Ni21Pb2C6 (Fm-3m)

The starting structure is that of Ni21Ga2B6 (Fm-3m), with Ga replaced by Pb, and B replaced by C.

VASP relaxed the atoms and the lattice in PBE, with PBE PAW potentials (C, Ni_pv, Pb_d), a 520 eV cutoff, Gaussian smearing of 0.1 eV and 4×4×4 k-points along the computed cell's own vectors. The spins are collinear and spin–orbit coupling is left out, so no moment has an orbital part. An atom's moment is the part within a sphere round it, so the atoms' moments needn't add up to the cell's.

Computing times, on virtual CPUs of a shared server
Method | k-points | Work | Runs | Total CPU time
PBE (VASP) | 4×4×4 | 1 cell of 29 atoms, relaxed | 2 | 85 min
A total includes any relaxation, mostly from another method's geometry, and further runs for band edges, spin states, other properties or references, whose cells and meshes can differ.

The PBE formation energy is against the pure elements, each relaxed by the same method, and has no fitted corrections. In a test on known compounds, such values lay typically 0.05 eV per atom from measured enthalpies, and over 0.18 in one case of ten.

The crystal is cubic, Fm-3m (No. 225), with a = 10.546 Å. These and the sites are of the conventional cell, and the computed one has 29 atoms.

Element | Site | Position | Spin moment in PBE (μB)
C | 24e | 0, 0, 0.2680 | 0.00
Ni | 4a | 0, 0, 0 | 0.00
Ni | 32f | 0.1122, 0.1122, 0.3878 | 0.00
Ni | 48h | 0, 0.1677, 0.1677 | 0.00
Pb | 8c | 1/4, 1/4, 1/4 | 0.00

Net spin moment of the 29-atom cell: PBE gives 0.00 μB
Formation energy: PBE gives 0.178 eV/atom
Volume: PBE gives 10.11 Å³ per atom

In PBE the state given has no atom with a moment of 0.1 μB or more, and no gap or one of under 0.1 eV. Its spins started with sizes of 1.5 μB on Ni. The crystal was relaxed from a start with parallel spins. No antiparallel start was tried, and one might keep its moments. The relaxation kept the symmetry of the atoms and their starting spins. Any distortions of under 0.02 Å were then averaged out.

As the formation energy is positive, the crystal is unstable against its elements in this method.